Relaxed structures: Y3Ag3SnSe8

In Y3Ag3SnSe8, one Ag atom in 6 was replaced by Cd, Pt or Pb. All runs used one cell of 30 atoms, in which the atoms and the lattice relaxed.

Y3Ag3SnSe8 (R-3m), relaxed in r2SCAN:
{"group": "R-3m", "cell": {"a": 8.192, "c": 19.702}, "sites": [["Ag", "9d", 0, 0.5, 0.5], ["Se", "6c", 0, 0, 0.2534], ["Se", "18h", 0.0169, 0.5085, 0.7466], ["Sn", "3a", 0, 0, 0], ["Y", "9e", 0, 0.5, 0]]}

Y3Ag3SnSe8 (R-3m), relaxed in PBEsol:
{"group": "R-3m", "cell": {"a": 8.119, "c": 19.119}, "sites": [["Ag", "9d", 0, 0.5, 0.5], ["Se", "6c", 0, 0, 0.2509], ["Se", "18h", 0.0144, 0.5072, 0.7488], ["Sn", "3a", 0, 0, 0], ["Y", "9e", 0, 0.5, 0]]}

Cd substituting for Ag in Y3Ag3SnSe8 (R-3m), 1 in 6, relaxed in r2SCAN:
{"group": "C2/m", "cell": {"a": 14.208, "b": 8.213, "c": 13.942, "beta": 110.38}, "sites": [["Ag", "2d", 0, 0.5, 0.5], ["Ag", "4e", 0.25, 0.25, 0], ["Ag", "4f", 0.25, 0.25, 0.5], ["Cd", "2a", 0, 0, 0], ["Se", "4i", 0.1235, 0, 0.8732], ["Se", "4i", 0.1253, 0.5, 0.371], ["Se", "4i", 0.1294, 0, 0.3707], ["Se", "4i", 0.1314, 0.5, 0.8698], ["Se", "8j", 0.1245, 0.2396, 0.1273], ["Se", "8j", 0.1311, 0.2556, 0.6302], ["Sn", "4i", 0.2499, 0, 0.2511], ["Y", "4i", 0.2478, 0.5, 0.247], ["Y", "8j", 0.0008, 0.2515, 0.7463]]}

Cd substituting for Ag in Y3Ag3SnSe8 (R-3m), 1 in 6, relaxed in PBEsol:
{"group": "C2/m", "cell": {"a": 14.072, "b": 8.138, "c": 13.614, "beta": 110.65}, "sites": [["Ag", "2a", 0, 0, 0], ["Ag", "4e", 0.25, 0.25, 0], ["Ag", "4f", 0.25, 0.25, 0.5], ["Cd", "2d", 0, 0.5, 0.5], ["Se", "4i", 0.1243, 0.5, 0.3749], ["Se", "4i", 0.1267, 0, 0.8749], ["Se", "4i", 0.1301, 0.5, 0.8737], ["Se", "4i", 0.1316, 0, 0.3727], ["Se", "8j", 0.1244, 0.2583, 0.6258], ["Se", "8j", 0.1295, 0.2447, 0.1264], ["Sn", "4i", 0.2498, 0, 0.2488], ["Y", "4i", 0.2486, 0, 0.7482], ["Y", "8j", 0.0005, 0.2481, 0.2452]]}

Pt substituting for Ag in Y3Ag3SnSe8 (R-3m), 1 in 6, relaxed in r2SCAN:
{"group": "C2/m", "cell": {"a": 14.436, "b": 8.043, "c": 14.923, "beta": 116.83}, "sites": [["Ag", "2a", 0, 0, 0], ["Ag", "4e", 0.25, 0.25, 0], ["Ag", "4f", 0.25, 0.25, 0.5], ["Pt", "2c", 0, 0, 0.5], ["Se", "4i", 0.164, 0, 0.3583], ["Se", "4i", 0.1718, 0.5, 0.3654], ["Se", "4i", 0.2318, 0.5, 0.1212], ["Se", "4i", 0.2387, 0, 0.1349], ["Se", "8j", 0.0242, 0.2493, 0.873], ["Se", "8j", 0.0753, 0.2213, 0.6307], ["Sn", "4i", 0.0537, 0, 0.7632], ["Y", "4i", 0.0431, 0.5, 0.7436], ["Y", "8j", 0.1985, 0.2533, 0.2431]]}

Pt substituting for Ag in Y3Ag3SnSe8 (R-3m), 1 in 6, relaxed in PBEsol:
{"group": "C2/m", "cell": {"a": 14.248, "b": 7.934, "c": 14.131, "beta": 114.17}, "sites": [["Ag", "2a", 0, 0, 0], ["Ag", "4e", 0.25, 0.25, 0], ["Ag", "4f", 0.25, 0.25, 0.5], ["Pt", "2c", 0, 0, 0.5], ["Se", "4i", 0.1433, 0, 0.3646], ["Se", "4i", 0.1508, 0.5, 0.374], ["Se", "4i", 0.2213, 0.5, 0.1184], ["Se", "4i", 0.2285, 0, 0.133], ["Se", "8j", 0.0338, 0.2521, 0.8759], ["Se", "8j", 0.0982, 0.2251, 0.6231], ["Sn", "4i", 0.0697, 0, 0.7624], ["Y", "4i", 0.0595, 0.5, 0.7396], ["Y", "8j", 0.1825, 0.2535, 0.2451]]}

Pb substituting for Ag in Y3Ag3SnSe8 (R-3m), 1 in 6, relaxed in r2SCAN:
{"group": "C2/m", "cell": {"a": 14.208, "b": 8.231, "c": 14.194, "beta": 109.83}, "sites": [["Ag", "2d", 0, 0.5, 0.5], ["Ag", "4e", 0.25, 0.25, 0], ["Ag", "4f", 0.25, 0.25, 0.5], ["Pb", "2a", 0, 0, 0], ["Se", "4i", 0.1241, 0, 0.8645], ["Se", "4i", 0.1244, 0.5, 0.3747], ["Se", "4i", 0.1297, 0, 0.3706], ["Se", "4i", 0.1307, 0.5, 0.867], ["Se", "8j", 0.1277, 0.2598, 0.6266], ["Se", "8j", 0.1324, 0.2489, 0.1377], ["Sn", "4i", 0.2474, 0.5, 0.7451], ["Y", "4i", 0.2461, 0, 0.7386], ["Y", "8j", 0.001, 0.2522, 0.2558]]}

Pb substituting for Ag in Y3Ag3SnSe8 (R-3m), 1 in 6, relaxed in PBEsol:
{"group": "C2/m", "cell": {"a": 14.049, "b": 8.156, "c": 13.881, "beta": 110.21}, "sites": [["Ag", "2d", 0, 0.5, 0.5], ["Ag", "4e", 0.25, 0.25, 0], ["Ag", "4f", 0.25, 0.25, 0.5], ["Pb", "2a", 0, 0, 0], ["Se", "4i", 0.1244, 0.5, 0.3786], ["Se", "4i", 0.1268, 0, 0.8662], ["Se", "4i", 0.1294, 0, 0.3735], ["Se", "4i", 0.1329, 0.5, 0.8707], ["Se", "8j", 0.1265, 0.2608, 0.623], ["Se", "8j", 0.1314, 0.2529, 0.1362], ["Sn", "4i", 0.249, 0.5, 0.7459], ["Y", "4i", 0.2451, 0, 0.7344], ["Y", "8j", 0, 0.2524, 0.2556]]}
